Relaxed structures: ScAlO3

Biaxial strain was applied to ScAlO3 in the (0001) plane. Positive strain is tensile. Indices refer to the conventional cell of the ordered crystal (R3c). The atoms and the rest of the lattice relaxed, so that the only stress is the imposed one.

ScAlO3 (R3c), +1% biaxial strain in the (0001) plane, relaxed in PBE (VASP):
{"group": "R3c", "cell": {"a": 5.163, "c": 13.23}, "sites": [["Al", "6a", 0, 0, 0.1484], ["O", "18b", 0.0147, 0.3943, 0.9119], ["Sc", "6a", 0, 0, 0.3658]]}

ScAlO3 (R3c), +2% biaxial strain in the (0001) plane, relaxed in PBE (VASP):
{"group": "R3c", "cell": {"a": 5.214, "c": 13.139}, "sites": [["Al", "6a", 0, 0, 0.352], ["O", "18b", 0.061, 0.3485, 0.4215], ["Sc", "6a", 0, 0, 0.1336]]}

ScAlO3 (R3c), +3% biaxial strain in the (0001) plane, relaxed in PBE (VASP):
{"group": "R3c", "cell": {"a": 5.265, "c": 13.053}, "sites": [["Al", "6a", 0, 0, 0.3524], ["O", "18b", 0.061, 0.3489, 0.4215], ["Sc", "6a", 0, 0, 0.1331]]}

ScAlO3 (R3c), +3% biaxial strain in the (0001) plane, other dimensions held, relaxed in PBE (VASP):
{"group": "R3c", "cell": {"a": 5.265, "c": 13.325}, "sites": [["Al", "6a", 0, 0, 0.3524], ["O", "18b", 0.0595, 0.349, 0.4206], ["Sc", "6a", 0, 0, 0.1357]]}
